Relaxed structures: Sn3GeO4

In Sn3GeO4, every Ge atom was replaced by Zn or Cd. Each began in the structure of Sn3GeO4, and the atoms and the lattice relaxed within its symmetry.

Sn3GeO4 (C2/m), unstable to distortion according to a learned potential, relaxed in LDA (SIESTA):
{"group": "C2/m", "cell": {"a": 23.498, "b": 4.49, "c": 4.974, "beta": 102.13}, "sites": [["Ge", "4i", 0.1998, 0.5, 0.4333], ["O", "4i", 0.0321, 0, 0.7956], ["O", "4i", 0.0337, 0.5, 0.3016], ["O", "4i", 0.2181, 0.5, 0.0714], ["O", "4i", 0.2189, 0, 0.3929], ["Sn", "4i", 0.0607, 0.5, 0.7605], ["Sn", "4i", 0.0616, 0, 0.2592], ["Sn", "4i", 0.1896, 0, 0.9388]]}

Sn3ZnO4 (C2/m), unstable to distortion according to a learned potential, relaxed in rev-vdW-DF2 (VASP):
{"group": "C2/m", "cell": {"a": 22.416, "b": 4.036, "c": 6.419, "beta": 90.76}, "sites": [["O", "4i", 0.0294, 0.5, 0.3147], ["O", "4i", 0.0401, 0, 0.8381], ["O", "4i", 0.2089, 0.5, 0.3968], ["O", "4i", 0.2272, 0, 0.1043], ["Sn", "4i", 0.0593, 0, 0.1778], ["Sn", "4i", 0.0658, 0.5, 0.666], ["Sn", "4i", 0.1869, 0.5, 0.0505], ["Zn", "4i", 0.2174, 0, 0.412]]}

Sn3ZnO4 (C2/m), unstable to distortion according to a learned potential, relaxed in LDA (SIESTA):
{"group": "C2/m", "cell": {"a": 21.379, "b": 3.966, "c": 6.363, "beta": 91.47}, "sites": [["O", "4i", 0.0303, 0.5, 0.317], ["O", "4i", 0.0425, 0, 0.8395], ["O", "4i", 0.2065, 0.5, 0.4026], ["O", "4i", 0.2276, 0, 0.1096], ["Sn", "4i", 0.0617, 0, 0.1823], ["Sn", "4i", 0.07, 0.5, 0.6674], ["Sn", "4i", 0.1841, 0.5, 0.0525], ["Zn", "4i", 0.2153, 0, 0.4146]]}

Sn3CdO4 (C2/m), unstable to distortion according to a learned potential, relaxed in rev-vdW-DF2 (VASP):
{"group": "C2/m", "cell": {"a": 23.428, "b": 4.437, "c": 5.319, "beta": 92.4}, "sites": [["Cd", "4i", 0.198, 0.5, 0.9872], ["O", "4i", 0.0283, 0.5, 0.2294], ["O", "4i", 0.0381, 0, 0.7087], ["O", "4i", 0.2051, 0, 0.087], ["O", "4i", 0.2162, 0.5, 0.4377], ["Sn", "4i", 0.0568, 0, 0.313], ["Sn", "4i", 0.063, 0.5, 0.8408], ["Sn", "4i", 0.1936, 0, 0.4828]]}

Sn3CdO4 (C2/m), unstable to distortion according to a learned potential, relaxed in LDA (SIESTA) (doubtful: it relaxed to a cell whose proportions differ from the given one's by over 8%):
{"group": "C2/m", "cell": {"a": 23.044, "b": 4.496, "c": 4.895, "beta": 90.52}, "sites": [["Cd", "4i", 0.1978, 0.5, 0.9745], ["O", "4i", 0.0308, 0.5, 0.2441], ["O", "4i", 0.0359, 0, 0.7283], ["O", "4i", 0.2043, 0, 0.0616], ["O", "4i", 0.2147, 0.5, 0.4625], ["Sn", "4i", 0.0591, 0, 0.2879], ["Sn", "4i", 0.0628, 0.5, 0.8049], ["Sn", "4i", 0.1917, 0, 0.4952]]}

Sn3CdO4 (C2/m), held on the lattice of Sn3GeO4, relaxed in rev-vdW-DF2 (VASP):
{"group": "C2/m", "cell": {"a": 24.178, "b": 4.518, "c": 5.231, "beta": 101.39}, "sites": [["Cd", "4i", 0.2012, 0.5, 0.4613], ["O", "4i", 0.0312, 0, 0.752], ["O", "4i", 0.0334, 0.5, 0.2482], ["O", "4i", 0.2041, 0, 0.5411], ["O", "4i", 0.2177, 0.5, 0.9216], ["Sn", "4i", 0.0586, 0.5, 0.8658], ["Sn", "4i", 0.0594, 0, 0.3706], ["Sn", "4i", 0.1923, 0, 0.9387]]}

Sn3CdO4 (C2/m), held on the lattice of Sn3GeO4, relaxed in LDA (SIESTA):
{"group": "C2/m", "cell": {"a": 23.507, "b": 4.49, "c": 4.975, "beta": 102.17}, "sites": [["Cd", "4i", 0.2, 0.5, 0.4665], ["O", "4i", 0.0325, 0, 0.7962], ["O", "4i", 0.0337, 0.5, 0.3006], ["O", "4i", 0.2029, 0, 0.3964], ["O", "4i", 0.2161, 0.5, 0.9984], ["Sn", "4i", 0.0608, 0.5, 0.7617], ["Sn", "4i", 0.0611, 0, 0.2617], ["Sn", "4i", 0.1897, 0, 0.95]]}
